Relaxed structures: HfZr3O8

In HfZr3O8, every Hf atom was replaced by Ti or Sn. Each began in the structure of HfZr3O8, and the atoms and the lattice relaxed within its symmetry.

Zr3TiO8 (I-42m), relaxed in PBE (GPAW):
{"group": "I-42m", "cell": {"a": 5.06, "c": 10.531}, "sites": [["O", "8i", 0.2073, 0.2073, 0.3416], ["O", "8i", 0.2238, 0.2238, 0.0905], ["Ti", "2a", 0, 0, 0], ["Zr", "2b", 0, 0, 0.5], ["Zr", "4d", 0, 0.5, 0.25]]}

Zr3SnO8 (I-42m), unstable to distortion according to a learned potential, relaxed in PBE (GPAW) (doubtful):
{"group": "I-42m", "cell": {"a": 5.114, "c": 10.627}, "sites": [["O", "8i", 0.2199, 0.2199, 0.3427], ["O", "8i", 0.2376, 0.2376, 0.095], ["Sn", "2a", 0, 0, 0], ["Zr", "2b", 0, 0, 0.5], ["Zr", "4d", 0, 0.5, 0.25]]}

Zr3TiO8 (I-42m), held on the lattice of HfZr3O8, relaxed in PBE (GPAW):
{"group": "I-42m", "cell": {"a": 5.105, "c": 10.512}, "sites": [["O", "8i", 0.2059, 0.2059, 0.3408], ["O", "8i", 0.2233, 0.2233, 0.0899], ["Ti", "2a", 0, 0, 0], ["Zr", "2b", 0, 0, 0.5], ["Zr", "4d", 0, 0.5, 0.25]]}
